Relaxed structures: Y3PdAl3Si2

In Y3PdAl3Si2, every Pd atom was replaced by Zn, Ag or Au. Each began in the structure of Y3PdAl3Si2, and the atoms and the lattice relaxed within its symmetry.

Y3PdAl3Si2 (P-62m), relaxed in LDA (VASP):
{"group": "P-62m", "cell": {"a": 6.777, "c": 4.186}, "sites": [["Al", "3g", 0, 0.7616, 0.5], ["Pd", "1a", 0, 0, 0], ["Si", "2d", "1/3", "2/3", 0.5], ["Y", "3f", 0, 0.4186, 0]]}

Y3PdAl3Si2 (P-62m), relaxed in r2SCAN+SOC (our DFT code):
{"group": "P-62m", "cell": {"a": 6.876, "c": 4.258}, "sites": [["Al", "3g", 0, 0.7631, 0.5], ["Pd", "1a", 0, 0, 0], ["Si", "2d", "1/3", "2/3", 0.5], ["Y", "3f", 0, 0.4181, 0]]}

Y3PdAl3Si2 (P-62m), relaxed in MS-PBEl (VASP):
{"group": "P-62m", "cell": {"a": 6.888, "c": 4.265}, "sites": [["Al", "3g", 0, 0.7621, 0.5], ["Pd", "1a", 0, 0, 0], ["Si", "2d", "1/3", "2/3", 0.5], ["Y", "3f", 0, 0.4184, 0]]}

Y3PdAl3Si2 (P-62m), relaxed in HSEsol (our DFT code):
{"group": "P-62m", "cell": {"a": 6.813, "c": 4.225}, "sites": [["Al", "3g", 0, 0.762, 0.5], ["Pd", "1a", 0, 0, 0], ["Si", "2d", "1/3", "2/3", 0.5], ["Y", "3f", 0, 0.4186, 0]]}

Y3PdAl3Si2 (P-62m), relaxed in HSE06 (our DFT code):
{"group": "P-62m", "cell": {"a": 6.86, "c": 4.257}, "sites": [["Al", "3g", 0, 0.7621, 0.5], ["Pd", "1a", 0, 0, 0], ["Si", "2d", "1/3", "2/3", 0.5], ["Y", "3f", 0, 0.4187, 0]]}

Y3PdAl3Si2 (P-62m), relaxed in optB88-vdW (CP2K):
{"group": "P-62m", "cell": {"a": 6.901, "c": 4.262}, "sites": [["Al", "3g", 0, 0.761, 0.5], ["Pd", "1a", 0, 0, 0], ["Si", "2d", "1/3", "2/3", 0.5], ["Y", "3f", 0, 0.4181, 0]]}

Y3ZnAl3Si2 (P-62m), relaxed in PBEsol (our DFT code):
{"group": "P-62m", "cell": {"a": 6.952, "c": 4.104}, "sites": [["Al", "3g", 0, 0.7547, 0.5], ["Si", "2d", "1/3", "2/3", 0.5], ["Y", "3f", 0, 0.4034, 0], ["Zn", "1a", 0, 0, 0]]}

Y3ZnAl3Si2 (P-62m), relaxed in LDA (VASP):
{"group": "P-62m", "cell": {"a": 6.901, "c": 4.07}, "sites": [["Al", "3g", 0, 0.7549, 0.5], ["Si", "2d", "1/3", "2/3", 0.5], ["Y", "3f", 0, 0.4027, 0], ["Zn", "1a", 0, 0, 0]]}

Y3ZnAl3Si2 (P-62m), relaxed in r2SCAN+SOC (our DFT code):
{"group": "P-62m", "cell": {"a": 7.0, "c": 4.146}, "sites": [["Al", "3g", 0, 0.7564, 0.5], ["Si", "2d", "1/3", "2/3", 0.5], ["Y", "3f", 0, 0.4031, 0], ["Zn", "1a", 0, 0, 0]]}

Y3ZnAl3Si2 (P-62m), relaxed in MS-PBEl (VASP):
{"group": "P-62m", "cell": {"a": 7.01, "c": 4.163}, "sites": [["Al", "3g", 0, 0.7553, 0.5], ["Si", "2d", "1/3", "2/3", 0.5], ["Y", "3f", 0, 0.4036, 0], ["Zn", "1a", 0, 0, 0]]}

Y3ZnAl3Si2 (P-62m), relaxed in HSEsol (our DFT code):
{"group": "P-62m", "cell": {"a": 6.953, "c": 4.112}, "sites": [["Al", "3g", 0, 0.7545, 0.5], ["Si", "2d", "1/3", "2/3", 0.5], ["Y", "3f", 0, 0.4034, 0], ["Zn", "1a", 0, 0, 0]]}

Y3ZnAl3Si2 (P-62m), relaxed in HSE06 (our DFT code):
{"group": "P-62m", "cell": {"a": 7.002, "c": 4.147}, "sites": [["Al", "3g", 0, 0.7543, 0.5], ["Si", "2d", "1/3", "2/3", 0.5], ["Y", "3f", 0, 0.4037, 0], ["Zn", "1a", 0, 0, 0]]}

Y3AgAl3Si2 (P-62m), relaxed in PBEsol (our DFT code):
{"group": "P-62m", "cell": {"a": 6.899, "c": 4.234}, "sites": [["Ag", "1a", 0, 0, 0], ["Al", "3g", 0, 0.7555, 0.5], ["Si", "2d", "1/3", "2/3", 0.5], ["Y", "3f", 0, 0.4182, 0]]}

Y3AgAl3Si2 (P-62m), relaxed in LDA (VASP):
{"group": "P-62m", "cell": {"a": 6.847, "c": 4.2}, "sites": [["Ag", "1a", 0, 0, 0], ["Al", "3g", 0, 0.7556, 0.5], ["Si", "2d", "1/3", "2/3", 0.5], ["Y", "3f", 0, 0.4179, 0]]}

Y3AgAl3Si2 (P-62m), relaxed in r2SCAN+SOC (our DFT code):
{"group": "P-62m", "cell": {"a": 6.949, "c": 4.277}, "sites": [["Ag", "1a", 0, 0, 0], ["Al", "3g", 0, 0.7566, 0.5], ["Si", "2d", "1/3", "2/3", 0.5], ["Y", "3f", 0, 0.4175, 0]]}

Y3AgAl3Si2 (P-62m), relaxed in MS-PBEl (VASP):
{"group": "P-62m", "cell": {"a": 6.964, "c": 4.285}, "sites": [["Ag", "1a", 0, 0, 0], ["Al", "3g", 0, 0.7563, 0.5], ["Si", "2d", "1/3", "2/3", 0.5], ["Y", "3f", 0, 0.4182, 0]]}

Y3AgAl3Si2 (P-62m), relaxed in HSEsol (our DFT code):
{"group": "P-62m", "cell": {"a": 6.897, "c": 4.242}, "sites": [["Ag", "1a", 0, 0, 0], ["Al", "3g", 0, 0.7556, 0.5], ["Si", "2d", "1/3", "2/3", 0.5], ["Y", "3f", 0, 0.4179, 0]]}

Y3AgAl3Si2 (P-62m), relaxed in HSE06 (our DFT code):
{"group": "P-62m", "cell": {"a": 6.948, "c": 4.277}, "sites": [["Ag", "1a", 0, 0, 0], ["Al", "3g", 0, 0.7554, 0.5], ["Si", "2d", "1/3", "2/3", 0.5], ["Y", "3f", 0, 0.4181, 0]]}

Y3AuAl3Si2 (P-62m), relaxed in LDA (VASP):
{"group": "P-62m", "cell": {"a": 6.85, "c": 4.181}, "sites": [["Al", "3g", 0, 0.7569, 0.5], ["Au", "1a", 0, 0, 0], ["Si", "2d", "1/3", "2/3", 0.5], ["Y", "3f", 0, 0.4187, 0]]}

Y3AuAl3Si2 (P-62m), relaxed in MS-PBEl (VASP):
{"group": "P-62m", "cell": {"a": 6.959, "c": 4.257}, "sites": [["Al", "3g", 0, 0.7582, 0.5], ["Au", "1a", 0, 0, 0], ["Si", "2d", "1/3", "2/3", 0.5], ["Y", "3f", 0, 0.4178, 0]]}

Y3AuAl3Si2 (P-62m), relaxed in HSEsol (our DFT code):
{"group": "P-62m", "cell": {"a": 6.895, "c": 4.214}, "sites": [["Al", "3g", 0, 0.7582, 0.5], ["Au", "1a", 0, 0, 0], ["Si", "2d", "1/3", "2/3", 0.5], ["Y", "3f", 0, 0.4183, 0]]}

Y3AuAl3Si2 (P-62m), relaxed in HSE06 (our DFT code):
{"group": "P-62m", "cell": {"a": 6.944, "c": 4.247}, "sites": [["Al", "3g", 0, 0.7584, 0.5], ["Au", "1a", 0, 0, 0], ["Si", "2d", "1/3", "2/3", 0.5], ["Y", "3f", 0, 0.4183, 0]]}

Y3AuAl3Si2 (P-62m), relaxed in optB88-vdW (CP2K):
{"group": "P-62m", "cell": {"a": 6.981, "c": 4.251}, "sites": [["Al", "3g", 0, 0.7569, 0.5], ["Au", "1a", 0, 0, 0], ["Si", "2d", "1/3", "2/3", 0.5], ["Y", "3f", 0, 0.4175, 0]]}
